Computed properties of W2AlInSe8 (Cm)

W2AlInSe8 was modelled from WAlO4 (C2/m) by replacing 50% of the Al by In in an ordered pattern, then replacing O by Se.

Method
r2SCAN: meta-GGA DFT (VASP), gave the structure
PBEsol: plane-wave DFT (GPAW), relaxed for itself
PET-OMAD-S: machine-learned potential, relaxed for itself

Computing times, on virtual CPUs of a shared Intel Xeon server
Method | k-points | One run
r2SCAN (VASP) | 4×4×5 | not given
PBEsol (GPAW) | 4×4×5 | 2.8 min on 6 CPUs
LAK (VASP) | 4×4×5 | not given
r2SCAN-L (VASP) | 4×4×5 | not given
PET-OMAD-S | n/a | under 1 s on 1 CPU
One run is the wall time to compute the 12-atom cell from scratch, at fixed geometry with those k-points, plus any analysis of its bands, orbitals and charges, which differs between methods.

Optical values are for the mean permittivity over polarisations, from direct transitions, broadened by 0.1 eV or more, and lack excitons, local fields and phonons. They have a k-mesh of their own (6×6×8), which can leave them a few per cent off. In tests on known crystals, the index and extinction at 193 nm were typically 0.1 off, and at times 0.6.

Structure
The crystal is monoclinic (Cm). Its primitive cell in extended XYZ format, in Å:
12
Lattice="5.8109 -3.6126 -0.3245 5.8109 3.6126 -0.3245 -0.5659 0 6.5841" pbc="T T T"
Se 0.818 0 5.854
Se 10.283 0 0.276
Se 4.062 0 0.627
Se 6.94 0 5.294
Se 7.036 -1.583 1.861
Se 4.075 1.784 4.035
Se 4.075 -1.784 4.035
Se 7.036 1.583 1.861
In 2.101 0 3.586
Al 8.922 0 2.297
W 5.21 -1.43 6.234
W 5.21 1.43 6.234

Al has 5 Se at 2.44 to 2.50 Å; In has 5 Se at 2.61 to 2.70 Å.

Stability
At 0 K, PET-OMAD-S finds no imaginary vibration at the zone centre.

Properties
Property | r2SCAN | PBEsol | PET-OMAD-S
Formation energy (eV/atom) | −0.451 | −0.368 | n/a
Volume per atom (Å³) | 22.93 | 21.81 | 21.93
Reflectance at 589 nm (%) | 40.7 | 39.5 | n/a
Refractive index at 589 nm | 2.84 | 3.08 | n/a
Extinction coefficient at 193 nm | 1.97 | 2.19 | n/a
Bulk modulus (GPa) | n/a | n/a | 59

It has no band gap in r2SCAN.